Monoclinic Rb2N2O3S3 from first principles

Rb2N2O3S3 was modelled from Cs2N2O3S3 (Pm; itself made from CsNO3 by substitution) by replacing Cs by Rb.

PBEsol: plane-wave DFT (VASP), gave the structure
HSE06@PBE: hybrid DFT (GPAW), at the PBEsol geometry
SCAN: meta-GGA DFT (VASP), at the PBEsol geometry

Computing times, on virtual CPUs of a shared server
Method | k-points | One run
PBEsol (VASP) | 5×4×4 | not given
SCAN (VASP) | 5×4×4 | not given
HSE06@PBE (GPAW) | 3×3×2 | 1.9 min on 4 CPUs
One run is the wall time to compute the 10-atom cell from scratch, at fixed geometry with those k-points, plus any analysis of its bands, orbitals and charges, which differs between methods.

A machine-learned potential finds that this structure, once disturbed, distorts and gains at least 12 meV per atom. The formation energy's elemental references include the S8 molecule.

The crystal is monoclinic, Pm (No. 6), with a = 5.498 Å, b = 6.046 Å, c = 6.605 Å, β = 96.9°. Its sites are N 1a (0.960, 0, 0.983), 1b (0.017, 1/2, 0.474); O 1a (0.075, 0, 0.829), 1a (0.730, 0, 0.963), 1b (0.920, 1/2, 0.292); S 1b (0.844, 1/2, 0.668), 1b (0.331, 1/2, 0.531), 1a (0.119, 0, 0.221); Rb 1b (0.354, 1/2, 0.035), 1a (0.651, 0, 0.504).

Property | Method and value
Band gap (eV) | PBEsol gives 1.14, HSE06@PBE gives 2.26, SCAN gives 1.36
Formation energy (eV/atom) | PBEsol gives −0.539
Volume per atom (Å³) | PBEsol gives 21.79
Harmonic-mean electron mass (m_e) | PBEsol gives 1.230

In PBEsol the gap is indirect; the valence edge is mainly S p; the conduction edge is mainly N p and O p. Local-orbital revPBE in the program SIESTA disagrees on the volume per atom, giving 24.77 Å³. The machine-learned potential MACE-MPA-0 has no result, as it relaxes the parent to another structure.